Relaxed structures: HgIn2Se4

In HgIn2Se4, a fraction x of the In atoms was replaced by Al. Every composition used one cell of 7 atoms with 2 of these sites, and the atoms and the lattice relaxed.

HgIn2Se4 (I-4), relaxed in PBEsol (VASP):
{"group": "I-4", "cell": {"a": 5.852, "c": 11.55}, "sites": [["Hg", "2a", 0, 0, 0], ["In", "2b", 0, 0, 0.5], ["In", "2d", 0, 0.5, 0.75], ["Se", "8g", 0.2193, 0.2713, 0.3599]]}

HgIn2Se4 (I-4), relaxed in LDA (Quantum ESPRESSO):
{"group": "I-4", "cell": {"a": 5.752, "c": 11.403}, "sites": [["Hg", "2a", 0, 0, 0], ["In", "2b", 0, 0, 0.5], ["In", "2d", 0, 0.5, 0.75], ["Se", "8g", 0.2158, 0.2755, 0.3585]]}

HgAlInSe4 (I-4), relaxed in LDA (Quantum ESPRESSO):
{"group": "I-4", "cell": {"a": 5.8, "c": 10.812}, "sites": [["Al", "2d", 0, 0.5, 0.75], ["Hg", "2a", 0, 0, 0], ["In", "2b", 0, 0, 0.5], ["Se", "8g", 0.2367, 0.2551, 0.3519]]}

HgAl2Se4 (I-4), relaxed in LDA (Quantum ESPRESSO):
{"group": "I-4", "cell": {"a": 5.651, "c": 10.698}, "sites": [["Al", "2b", 0, 0, 0.5], ["Al", "2d", 0, 0.5, 0.75], ["Hg", "2a", 0, 0, 0], ["Se", "8g", 0.2203, 0.2424, 0.3589]]}
